Relaxed structures: HfTiNbSi6

One point defect at a time was put into HfTiNbSi6: Si vacancy (next to 1 Nb, 5 Si and 4 Ti); Si vacancy (next to 4 Hf, 4 Si and 1 Ti); Si vacancy (next to 4 Hf, 1 Nb and 4 Si). The perfect cell has 36 atoms. Its lattice was held, and the atoms relaxed.

HfTiNbSi6 (Cm), relaxed in r2SCAN:
{"group": "Cm", "cell": {"a": 25.657, "b": 3.213, "c": 3.282, "beta": 97.35}, "sites": [["Hf", "2a", 0.3332, 0, 0.3333], ["Nb", "2a", 0.0027, 0, 0.0027], ["Si", "2a", 0.0579, 0.5, 0.5577], ["Si", "2a", 0.1097, 0, 0.11], ["Si", "2a", 0.2181, 0, 0.218], ["Si", "2a", 0.2671, 0.5, 0.7672], ["Si", "2a", 0.3985, 0.5, 0.8984], ["Si", "2a", 0.4486, 0, 0.4486], ["Ti", "2a", 0.1641, 0.5, 0.664]]}

HfTiNbSi6 (Cm), relaxed in PBEsol:
{"group": "Cm", "cell": {"a": 25.588, "b": 3.214, "c": 3.251, "beta": 97.3}, "sites": [["Hf", "2a", 0.3332, 0, 0.3332], ["Nb", "2a", 0.0027, 0, 0.0027], ["Si", "2a", 0.0579, 0.5, 0.558], ["Si", "2a", 0.1102, 0, 0.1099], ["Si", "2a", 0.2177, 0, 0.2178], ["Si", "2a", 0.2675, 0.5, 0.7673], ["Si", "2a", 0.3981, 0.5, 0.8982], ["Si", "2a", 0.4486, 0, 0.4485], ["Ti", "2a", 0.1642, 0.5, 0.6643]]}

A neutral Si vacancy (next to 1 Nb, 5 Si and 4 Ti) in HfTiNbSi6 (Cm), 36-atom cell, relaxed in r2SCAN:
35
Lattice="6.5635 0 0 -3.2817 -6.427 0 1.6409 1.6067 -12.7232" pbc="T T T"
Si 0.001 -3.224 -11.414
Si 3.28 -3.224 -11.411
Si 3.283 0.012 -11.411
Si 6.562 0.01 -11.413
Si -1.64 -4.821 -10.178
Si 1.641 -4.82 -10.135
Si 1.642 -1.613 -10.132
Si 4.924 -1.603 -10.133
Hf -0.005 -3.226 -8.477
Hf 3.286 -3.212 -8.477
Hf 3.277 0.005 -8.475
Hf 6.569 0.005 -8.477
Si -1.644 -4.809 -6.773
Si 1.645 -4.813 -6.78
Si 1.635 -1.616 -6.783
Si 4.923 -1.61 -6.784
Si 3.28 0.002 -5.555
Si 6.564 0.001 -5.629
Si 0.001 -3.237 -5.511
Si 3.282 -3.195 -5.515
Ti -1.693 -4.866 -4.158
Ti 1.693 -4.866 -4.158
Ti 1.59 -1.562 -4.16
Ti 4.974 -1.561 -4.161
Si -0.001 -3.178 -2.829
Si 3.281 -3.248 -2.829
Si 3.281 -0.001 -2.812
Si -1.564 -4.761 -1.473
Si 1.565 -4.758 -1.476
Si 1.717 -1.666 -1.475
Si 4.847 -1.668 -1.475
Nb -0.001 -3.187 -0.06
Nb 3.283 -3.24 -0.06
Nb 3.284 0 -0.072
Nb 6.562 0 -0.107

A neutral Si vacancy (next to 1 Nb, 5 Si and 4 Ti) in HfTiNbSi6 (Cm), 36-atom cell, relaxed in PBEsol:
35
Lattice="6.5024 0 0 -3.2512 -6.4279 0 1.6256 1.607 -12.6904" pbc="T T T"
Si 0.001 -3.223 -11.385
Si 3.251 -3.222 -11.383
Si 3.252 0.009 -11.384
Si 6.502 0.009 -11.385
Si -1.624 -4.82 -10.143
Si 1.626 -4.82 -10.098
Si 1.627 -1.613 -10.097
Si 4.878 -1.605 -10.097
Hf -0.007 -3.228 -8.454
Hf 3.257 -3.213 -8.454
Hf 3.245 0.005 -8.451
Hf 6.51 0.006 -8.455
Si -1.629 -4.806 -6.763
Si 1.629 -4.809 -6.774
Si 1.62 -1.622 -6.777
Si 4.878 -1.613 -6.778
Si 6.503 0.001 -5.631
Si 0.001 -3.247 -5.483
Si 3.251 -3.184 -5.486
Si 3.25 0.001 -5.536
Ti -1.691 -4.879 -4.145
Ti 1.69 -4.88 -4.146
Ti 1.561 -1.549 -4.147
Ti 4.942 -1.548 -4.148
Si 0 -3.204 -2.825
Si 3.249 -3.224 -2.825
Si 3.251 -0.001 -2.802
Si -1.565 -4.774 -1.472
Si 1.566 -4.773 -1.475
Si 1.686 -1.654 -1.473
Si 4.816 -1.655 -1.474
Nb -0.001 -3.192 -0.062
Nb 3.252 -3.236 -0.061
Nb 3.253 0.001 -0.072
Nb 6.501 0 -0.112

A neutral Si vacancy (next to 4 Hf, 4 Si and 1 Ti) in HfTiNbSi6 (Cm), 36-atom cell, relaxed in r2SCAN:
35
Lattice="6.5635 0 0 -3.2817 -6.427 0 1.6409 1.6067 -12.7232" pbc="T T T"
Si 0.013 -3.217 -11.402
Si 3.268 -3.217 -11.408
Si 3.294 0.001 -11.402
Si 6.551 0.005 -11.402
Si -1.642 -4.818 -10.147
Si 1.641 -4.819 -10.1
Si 1.642 -1.58 -10.13
Si 4.923 -1.634 -10.13
Hf 0.009 -3.22 -8.478
Hf 3.272 -3.218 -8.477
Hf 3.291 0.006 -8.479
Hf 6.552 0.007 -8.479
Si -1.652 -4.821 -6.879
Si 1.642 -1.794 -6.785
Si 4.921 -1.419 -6.784
Si -0.158 -3.108 -5.567
Si 3.442 -3.11 -5.566
Si 3.124 -0.103 -5.565
Si 6.724 -0.108 -5.563
Ti -1.637 -4.821 -4.205
Ti 1.638 -4.819 -4.245
Ti 1.644 -1.69 -4.148
Ti 4.922 -1.526 -4.148
Si -0.005 -3.224 -2.781
Si 3.286 -3.23 -2.782
Si 3.28 0.014 -2.78
Si 6.568 0.015 -2.785
Si -1.639 -4.821 -1.477
Si 1.641 -4.82 -1.467
Si 1.644 -1.601 -1.467
Si 4.92 -1.613 -1.467
Nb -0.002 -3.21 -0.071
Nb 3.284 -3.217 -0.071
Nb 3.281 0 -0.065
Nb 6.566 -0.001 -0.068

A neutral Si vacancy (next to 4 Hf, 4 Si and 1 Ti) in HfTiNbSi6 (Cm), 36-atom cell, relaxed in PBEsol:
35
Lattice="6.5024 0 0 -3.2512 -6.4279 0 1.6256 1.607 -12.6904" pbc="T T T"
Si 0.014 -3.217 -11.371
Si 3.237 -3.217 -11.375
Si 3.265 0.001 -11.37
Si 6.489 0.005 -11.37
Si -1.627 -4.819 -10.103
Si 1.626 -4.819 -10.082
Si 1.626 -1.573 -10.081
Si 4.877 -1.642 -10.08
Hf 0.022 -3.233 -8.448
Hf 3.229 -3.231 -8.446
Hf 3.272 0.018 -8.448
Hf 6.479 0.02 -8.448
Si -1.633 -4.822 -6.856
Si 1.626 -1.733 -6.792
Si 4.877 -1.479 -6.792
Si -0.128 -3.13 -5.545
Si 3.38 -3.13 -5.543
Si 3.124 -0.083 -5.541
Si 6.632 -0.086 -5.54
Ti -1.623 -4.821 -4.195
Ti 1.624 -4.82 -4.243
Ti 1.628 -1.677 -4.148
Ti 4.877 -1.54 -4.148
Si -0.003 -3.222 -2.788
Si 3.253 -3.227 -2.788
Si 3.251 0.012 -2.79
Si 6.505 0.011 -2.792
Si -1.625 -4.821 -1.47
Si 1.626 -4.82 -1.467
Si 1.627 -1.602 -1.467
Si 4.875 -1.614 -1.467
Nb -0.001 -3.209 -0.068
Nb 3.253 -3.22 -0.068
Nb 3.251 0 -0.068
Nb 6.504 -0.001 -0.065

A neutral Si vacancy (next to 4 Hf, 1 Nb and 4 Si) in HfTiNbSi6 (Cm), 36-atom cell, relaxed in r2SCAN:
35
Lattice="6.5635 0 0 -3.2817 -6.427 0 1.6409 1.6067 -12.7232" pbc="T T T"
Si -0.079 -3.153 -11.397
Si 3.362 -3.155 -11.4
Si 3.201 -0.06 -11.399
Si 6.643 -0.06 -11.399
Si -1.638 -4.819 -10.078
Si 1.643 -1.73 -10.136
Si 4.924 -1.48 -10.136
Hf 0.011 -3.221 -8.484
Hf 3.269 -3.228 -8.486
Hf 3.295 0.013 -8.487
Hf 6.552 0.012 -8.483
Si -1.639 -4.82 -6.783
Si 1.639 -4.817 -6.84
Si 1.642 -1.575 -6.819
Si 4.918 -1.643 -6.817
Si 0.021 -3.218 -5.565
Si 3.261 -3.223 -5.566
Si 3.306 0.007 -5.596
Si 6.541 0.007 -5.565
Ti -1.633 -4.829 -4.176
Ti 1.633 -4.828 -4.182
Ti 1.647 -1.593 -4.178
Ti 4.915 -1.604 -4.177
Si 0 -3.211 -2.8
Si 3.279 -3.22 -2.801
Si 6.563 0.001 -2.798
Si 3.281 0.001 -2.741
Si -1.644 -4.828 -1.471
Si 1.644 -4.829 -1.47
Si 1.639 -1.6 -1.471
Si 4.926 -1.598 -1.471
Nb 0 -3.245 -0.083
Nb 3.281 -3.182 -0.083
Nb 3.282 0 -0.055
Nb 6.563 0 -0.046

A neutral Si vacancy (next to 4 Hf, 1 Nb and 4 Si) in HfTiNbSi6 (Cm), 36-atom cell, relaxed in PBEsol:
35
Lattice="6.5024 0 0 -3.2512 -6.4279 0 1.6256 1.607 -12.6904" pbc="T T T"
Si -0.056 -3.175 -11.359
Si 3.308 -3.176 -11.362
Si 3.194 -0.039 -11.362
Si 6.558 -0.039 -11.361
Si -1.622 -4.821 -10.053
Si 1.627 -1.684 -10.086
Si 4.879 -1.527 -10.086
Hf 0.025 -3.237 -8.466
Hf 3.226 -3.242 -8.467
Hf 3.278 0.027 -8.468
Hf 6.477 0.026 -8.466
Si -1.625 -4.823 -6.782
Si 1.624 -4.82 -6.805
Si 1.626 -1.565 -6.83
Si 4.873 -1.648 -6.828
Si 3.275 0.007 -5.564
Si 0.023 -3.219 -5.544
Si 3.23 -3.224 -5.545
Si 6.479 0.009 -5.541
Ti -1.619 -4.828 -4.169
Ti 1.619 -4.827 -4.169
Ti 1.63 -1.593 -4.174
Ti 4.871 -1.609 -4.174
Si 0 -3.212 -2.799
Si 3.249 -3.216 -2.8
Si 3.25 0 -2.756
Si 6.502 -0.001 -2.808
Si -1.63 -4.825 -1.466
Si 1.63 -4.825 -1.464
Si 1.622 -1.604 -1.465
Si 4.881 -1.602 -1.466
Nb 0 -3.24 -0.074
Nb 3.251 -3.188 -0.074
Nb 3.252 0 -0.061
Nb 6.502 0 -0.049
